Relaxed structures: MgAl2N2F2

In MgAl2N2F2, every Al atom was replaced by Sc, Ga or In. Each began in the structure of MgAl2N2F2, and the atoms and the lattice relaxed within its symmetry.

MgAl2N2F2 (F-43m), unstable to distortion according to a learned potential, relaxed in PBE (VASP):
{"group": "F-43m", "cell": {"a": 8.59}, "sites": [["Al", "16e", 0.1446, 0.1446, 0.6446], ["F", "16e", 0.1095, 0.1095, 0.3905], ["Mg", "4a", 0, 0, 0], ["Mg", "4c", 0.25, 0.25, 0.25], ["N", "16e", 0.1352, 0.1352, 0.8648]]}

MgGa2N2F2 (F-43m), relaxed in PBE (VASP):
{"group": "F-43m", "cell": {"a": 8.903}, "sites": [["F", "16e", 0.1193, 0.1193, 0.3807], ["Ga", "16e", 0.1445, 0.1445, 0.6445], ["Mg", "4a", 0, 0, 0], ["Mg", "4c", 0.25, 0.25, 0.25], ["N", "16e", 0.133, 0.133, 0.867]]}

MgIn2N2F2 (F-43m), relaxed in PBE (VASP):
{"group": "F-43m", "cell": {"a": 9.469}, "sites": [["F", "16e", 0.1287, 0.1287, 0.3713], ["In", "16e", 0.1384, 0.1384, 0.6384], ["Mg", "4a", 0, 0, 0], ["Mg", "4c", 0.25, 0.25, 0.25], ["N", "16e", 0.1283, 0.1283, 0.8717]]}

MgGa2N2F2 (F-43m), held on the lattice of MgAl2N2F2, relaxed in r2SCAN (VASP):
{"group": "F-43m", "cell": {"a": 8.475}, "sites": [["F", "16e", 0.115, 0.115, 0.385], ["Ga", "16e", 0.1416, 0.1416, 0.6416], ["Mg", "4a", 0, 0, 0], ["Mg", "4c", 0.25, 0.25, 0.25], ["N", "16e", 0.1316, 0.1316, 0.8684]]}

MgGa2N2F2 (F-43m), held on the lattice of MgAl2N2F2, relaxed in PBE (VASP):
{"group": "F-43m", "cell": {"a": 8.59}, "sites": [["F", "16e", 0.1168, 0.1168, 0.3832], ["Ga", "16e", 0.1423, 0.1423, 0.6423], ["Mg", "4a", 0, 0, 0], ["Mg", "4c", 0.25, 0.25, 0.25], ["N", "16e", 0.1316, 0.1316, 0.8684]]}
